Relaxed structures: MnCo2Si

In MnCo2Si, one Si atom in 8 was replaced by Ga or Ge. All runs used one cell of 32 atoms, in which the atoms and the lattice relaxed.

Ge substituting for Si in MnCo2Si (Fm-3m), 1 in 8, spin-polarized, relaxed in r2SCAN (VASP):
{"group": "Fm-3m", "cell": {"a": 11.195}, "sites": [["Co", "32f", 0.125, 0.125, 0.375], ["Co", "32f", 0.1265, 0.1265, 0.1265], ["Ge", "4a", 0, 0, 0], ["Mn", "8c", 0.25, 0.25, 0.25], ["Mn", "24e", 0, 0, 0.2505], ["Si", "4b", 0, 0, 0.5], ["Si", "24d", 0, 0.25, 0.25]]}
